Relaxed structures: NbN

A uniaxial stress strained NbN along [11-20]. Positive strain is tensile. The atoms and the rest of the lattice relaxed, so that the only stress is the imposed one.

NbN (P-6m2), relaxed in vdW-DF3-opt2 (Quantum ESPRESSO):
{"group": "P-6m2", "cell": {"a": 2.948, "c": 2.874}, "sites": [["N", "1b", 0, 0, 0.5], ["Nb", "1e", "2/3", "1/3", 0]]}

NbN (P-6m2), relaxed in r2SCAN+D3(BJ) (our DFT code):
{"group": "P-6m2", "cell": {"a": 2.942, "c": 2.867}, "sites": [["N", "1b", 0, 0, 0.5], ["Nb", "1e", "2/3", "1/3", 0]]}

NbN (P-6m2), relaxed in AM05 (SIESTA):
{"group": "P-6m2", "cell": {"a": 2.936, "c": 2.859}, "sites": [["N", "1b", 0, 0, 0.5], ["Nb", "1e", "2/3", "1/3", 0]]}

NbN (P-6m2), -1% uniaxial strain along [11-20], relaxed in r2SCAN (our DFT code):
{"group": "Amm2", "cell": {"a": 2.88, "b": 2.923, "c": 5.131}, "sites": [["N", "2b", 0.5, 0, 0.6669], ["Nb", "2a", 0, 0, 0.9997]]}

NbN (P-6m2), -1% uniaxial strain along [11-20], relaxed in LDA (GPAW):
{"group": "Amm2", "cell": {"a": 2.834, "b": 2.881, "c": 5.056}, "sites": [["N", "2b", 0.5, 0, 0.667], ["Nb", "2a", 0, 0, 0.9997]]}

NbN (P-6m2), -1% uniaxial strain along [11-20], relaxed in r2SCAN+D3(BJ) (our DFT code):
{"group": "Amm2", "cell": {"a": 2.871, "b": 2.912, "c": 5.112}, "sites": [["N", "2b", 0.5, 0, 0.667], ["Nb", "2a", 0, 0, 0.9997]]}

NbN (P-6m2), -1% uniaxial strain along [11-20], relaxed in HSE06 (our DFT code):
{"group": "Amm2", "cell": {"a": 2.862, "b": 2.905, "c": 5.098}, "sites": [["N", "2b", 0.5, 0, 0.6668], ["Nb", "2a", 0, 0, 0.9998]]}

NbN (P-6m2), -1% uniaxial strain along [11-20], relaxed in AM05 (SIESTA):
{"group": "Amm2", "cell": {"a": 2.863, "b": 2.907, "c": 5.102}, "sites": [["N", "2b", 0.5, 0, 0.667], ["Nb", "2a", 0, 0, 0.9996]]}

NbN (P-6m2), -2% uniaxial strain along [11-20], relaxed in r2SCAN (our DFT code):
{"group": "Amm2", "cell": {"a": 2.883, "b": 2.894, "c": 5.146}, "sites": [["N", "2b", 0.5, 0, 0.6671], ["Nb", "2a", 0, 0, 0.9995]]}

NbN (P-6m2), -2% uniaxial strain along [11-20], relaxed in LDA (GPAW):
{"group": "Amm2", "cell": {"a": 2.837, "b": 2.852, "c": 5.074}, "sites": [["N", "2b", 0.5, 0, 0.6674], ["Nb", "2a", 0, 0, 0.9993]]}

NbN (P-6m2), -2% uniaxial strain along [11-20], relaxed in AM05 (SIESTA):
{"group": "Amm2", "cell": {"a": 2.867, "b": 2.877, "c": 5.118}, "sites": [["N", "2b", 0.5, 0, 0.6674], ["Nb", "2a", 0, 0, 0.9993]]}

NbN (P-6m2), -3% uniaxial strain along [11-20], relaxed in r2SCAN (our DFT code):
{"group": "Amm2", "cell": {"a": 2.887, "b": 2.864, "c": 5.162}, "sites": [["N", "2b", 0.5, 0, 0.6673], ["Nb", "2a", 0, 0, 0.9993]]}

NbN (P-6m2), -3% uniaxial strain along [11-20], relaxed in PBEsol (our DFT code):
{"group": "Amm2", "cell": {"a": 2.868, "b": 2.847, "c": 5.131}, "sites": [["N", "2b", 0.5, 0, 0.6676], ["Nb", "2a", 0, 0, 0.999]]}

NbN (P-6m2), -3% uniaxial strain along [11-20], relaxed in LDA (GPAW):
{"group": "Amm2", "cell": {"a": 2.841, "b": 2.823, "c": 5.089}, "sites": [["N", "2b", 0.5, 0, 0.6677], ["Nb", "2a", 0, 0, 0.999]]}

NbN (P-6m2), -3% uniaxial strain along [11-20], relaxed in vdW-DF3-opt2 (Quantum ESPRESSO):
{"group": "Amm2", "cell": {"a": 2.885, "b": 2.86, "c": 5.154}, "sites": [["N", "2b", 0.5, 0, 0.6676], ["Nb", "2a", 0, 0, 0.9991]]}

NbN (P-6m2), -3% uniaxial strain along [11-20], relaxed in r2SCAN+D3(BJ) (our DFT code):
{"group": "Amm2", "cell": {"a": 2.878, "b": 2.854, "c": 5.142}, "sites": [["N", "2b", 0.5, 0, 0.6674], ["Nb", "2a", 0, 0, 0.9992]]}

NbN (P-6m2), -3% uniaxial strain along [11-20], relaxed in HSE06 (our DFT code):
{"group": "Amm2", "cell": {"a": 2.869, "b": 2.846, "c": 5.127}, "sites": [["N", "2b", 0.5, 0, 0.6672], ["Nb", "2a", 0, 0, 0.9994]]}

NbN (P-6m2), -3% uniaxial strain along [11-20], relaxed in HSEsol (our DFT code):
{"group": "Amm2", "cell": {"a": 2.855, "b": 2.831, "c": 5.101}, "sites": [["N", "2b", 0.5, 0, 0.6673], ["Nb", "2a", 0, 0, 0.9993]]}

NbN (P-6m2), -3% uniaxial strain along [11-20], relaxed in AM05 (SIESTA):
{"group": "Amm2", "cell": {"a": 2.87, "b": 2.848, "c": 5.133}, "sites": [["N", "2b", 0.5, 0, 0.6677], ["Nb", "2a", 0, 0, 0.999]]}

NbN (P-6m2), -3% uniaxial strain along [11-20], other dimensions held, relaxed in r2SCAN (our DFT code):
{"group": "Amm2", "cell": {"a": 2.876, "b": 2.864, "c": 5.115}, "sites": [["N", "2b", 0.5, 0, 0.6673], ["Nb", "2a", 0, 0, 0.9994]]}

NbN (P-6m2), -3% uniaxial strain along [11-20], other dimensions held, relaxed in PBEsol (our DFT code):
{"group": "Amm2", "cell": {"a": 2.857, "b": 2.847, "c": 5.083}, "sites": [["N", "2b", 0.5, 0, 0.6675], ["Nb", "2a", 0, 0, 0.9991]]}

NbN (P-6m2), -3% uniaxial strain along [11-20], other dimensions held, relaxed in LDA (GPAW):
{"group": "Amm2", "cell": {"a": 2.83, "b": 2.823, "c": 5.041}, "sites": [["N", "2b", 0.5, 0, 0.6676], ["Nb", "2a", 0, 0, 0.9991]]}

NbN (P-6m2), -3% uniaxial strain along [11-20], other dimensions held, relaxed in r2SCAN+D3(BJ) (our DFT code):
{"group": "Amm2", "cell": {"a": 2.867, "b": 2.854, "c": 5.095}, "sites": [["N", "2b", 0.5, 0, 0.6674], ["Nb", "2a", 0, 0, 0.9993]]}

NbN (P-6m2), -3% uniaxial strain along [11-20], other dimensions held, relaxed in HSE06 (our DFT code):
{"group": "Amm2", "cell": {"a": 2.859, "b": 2.846, "c": 5.082}, "sites": [["N", "2b", 0.5, 0, 0.6672], ["Nb", "2a", 0, 0, 0.9995]]}

NbN (P-6m2), -3% uniaxial strain along [11-20], other dimensions held, relaxed in AM05 (SIESTA):
{"group": "Amm2", "cell": {"a": 2.859, "b": 2.848, "c": 5.086}, "sites": [["N", "2b", 0.5, 0, 0.6676], ["Nb", "2a", 0, 0, 0.9991]]}
